Relaxed structures: BiSb3Se3Te3

In BiSb3Se3Te3, a fraction x of the Se atoms was replaced by S. Every composition used one cell of 20 atoms with 6 of these sites, and the atoms and the lattice relaxed.

BiSb3SeS2Te3 (Cm), relaxed in PBE+D3(BJ) (VASP):
{"group": "Cm", "cell": {"a": 7.153, "b": 4.124, "c": 19.333, "beta": 97.09}, "sites": [["Bi", "2a", 0.1993, 0, 0.6021], ["S", "2a", 0.0017, 0.5, 0.5082], ["S", "2a", 0.1051, 0.5, 0.813], ["Sb", "2a", 0.1978, 0.5, 0.0913], ["Sb", "2a", 0.2947, 0, 0.8793], ["Sb", "2a", 0.3066, 0.5, 0.4228], ["Se", "2a", 0.3937, 0.5, 0.6838], ["Te", "2a", 0.1085, 0, 0.33], ["Te", "2a", 0.3965, 0, 0.1846], ["Te", "2a", 0.4961, 0.5, 0.9848]]}

BiSb3S3Te3 (Cm), relaxed in PBE+D3(BJ) (VASP):
{"group": "Cm", "cell": {"a": 7.115, "b": 4.103, "c": 19.218, "beta": 97.08}, "sites": [["Bi", "2a", 0.2991, 0.5, 0.3926], ["S", "2a", 0.1079, 0, 0.32], ["S", "2a", 0.396, 0, 0.1909], ["S", "2a", 0.4969, 0, 0.4874], ["Sb", "2a", 0.1927, 0, 0.5744], ["Sb", "2a", 0.2062, 0.5, 0.1241], ["Sb", "2a", 0.3024, 0, 0.9099], ["Te", "2a", 0.0044, 0, 0.017], ["Te", "2a", 0.1034, 0.5, 0.8154], ["Te", "2a", 0.3911, 0.5, 0.6682]]}
